Relaxed structures: TiPdGe

One point defect at a time was put into TiPdGe: Ti vacancy; Ge vacancy (next to 6 Pd and 3 Ti); C interstitial. The perfect cell has 27 atoms. Its lattice was held, and the atoms relaxed.

A neutral Ti vacancy in TiPdGe (P31m), 27-atom cell, relaxed in PBEsol:
26
Lattice="-6.5526 0 -3.6876 3.2763 5.6747 -3.6876 3.2763 -5.6747 -3.6876" pbc="T T T"
Ge 0.5 0 -9.271
Pd -0.83 -1.441 -7.64
Pd -0.83 1.441 -7.64
Pd 1.746 0 -7.193
Ti -1.848 -3.204 -5.558
Ti -2.639 0 -5.581
Ti -1.848 3.204 -5.558
Ti 1.391 -2.389 -5.547
Ge 0.006 0 -5.549
Ti 3.842 0 -5.511
Ti 1.391 2.389 -5.547
Pd -4.935 0 -4.11
Ge 0.014 -3.794 -3.762
Ge 0.014 3.794 -3.762
Ge -3.27 -1.856 -3.665
Ge 3.25 -1.872 -3.678
Pd -0.824 -1.441 -3.696
Pd -0.824 1.441 -3.696
Ge -3.27 1.856 -3.665
Ge 3.25 1.872 -3.678
Pd 2.436 -4.217 -3.374
Pd 1.602 0 -3.392
Pd 2.436 4.217 -3.374
Ti 1.245 -2.306 -1.838
Ti 1.245 2.306 -1.838
Ge -0.547 0 -1.724

A neutral C interstitial in TiPdGe (P31m), 27-atom cell, relaxed in PBEsol:
{"group": "R3", "cell": {"a": 11.349, "c": 11.063}, "sites": [["C", "3a", 0, 0, 0.5064], ["Ge", "3a", 0, 0, 0.0064], ["Ge", "3a", 0, 0, 0.3222], ["Ge", "3a", 0, 0, 0.6903], ["Ge", "9b", 0.001, 0.6633, 0.1726], ["Ge", "9b", 0.0013, 0.3335, 0.3392], ["Pd", "9b", 0.0859, 0.5805, 0.0007], ["Pd", "9b", 0.0859, 0.5806, 0.6738], ["Pd", "9b", 0.086, 0.5802, 0.343], ["Ti", "9b", 0.1921, 0.4649, 0.8362], ["Ti", "9b", 0.1921, 0.4654, 0.51], ["Ti", "9b", 0.1938, 0.468, 0.1716]]}
